Monoclinic Au4GeBi2 from first principles

The starting structure is a calculated one from the Alexandria database (agm005990676).

Structure relaxed by PBEsol in our DFT code. Also run on that structure: the hybrid HSE06 (our DFT code) and mTASK (VASP).

Computing times, on virtual CPUs of a shared AMD EPYC server
Method | k-points | One run
PBEsol (our DFT code) | 5×5×4 | 86 s on 1 CPU
mTASK (VASP) | 5×5×4 | not given
r2SCAN (GPAW) | 5×5×4 | not given
HSE06 (our DFT code) | 5×5×4 | 1.8 min on 8 CPUs
One run is the wall time to compute the 14-atom cell from scratch, at fixed geometry with those k-points, plus any analysis of its bands, orbitals and charges, which differs between methods.

PBEsol: This metal's shear constants change too much with the k-mesh or smearing to give. HSE06 tends to make a metal's bands too wide and its moments too large, so a GGA is often nearer to measurement. mTASK is a more strongly nonlocal form of the meta-GGA TASK, made for the gaps of low-dimensional materials. The density of states is a broadened average over interpolated bands, and can be 20% or more from the value at the Fermi level itself.

The crystal is monoclinic (P21/m). Its primitive cell in extended XYZ format, in Å:
14
Lattice="6.7178 0 0.0217 0 6.15 0 -1.6066 0 7.4366" pbc="T T T"
Ge 2.269 4.613 1.28
Ge 2.843 1.538 6.178
Au -0.18 4.613 2.093
Au 5.291 1.538 5.365
Au 4.009 4.613 3.244
Au 1.102 1.538 4.214
Au 0.497 0.085 6.776
Au 4.614 6.065 0.682
Au 4.614 3.16 0.682
Au 0.497 2.99 6.776
Bi 1.368 4.613 4.389
Bi 3.743 1.538 3.07
Bi 4.768 4.613 6.038
Bi 0.343 1.538 1.421

Property | Method and value
Formation energy (eV/atom) | PBEsol gives 0.018
Volume per atom (Å³) | PBEsol gives 21.96
Bulk modulus (GPa) | PBEsol gives 84
Density of states within 0.4 eV of E_F (states/eV per atom) | PBEsol gives 0.40, HSE06 gives 0.34, mTASK gives 0.35

It has no band gap in PBEsol. It has none in HSE06 either. The machine-learned potential MACE-MPA-0 has no result, as it relaxes the parent to another structure.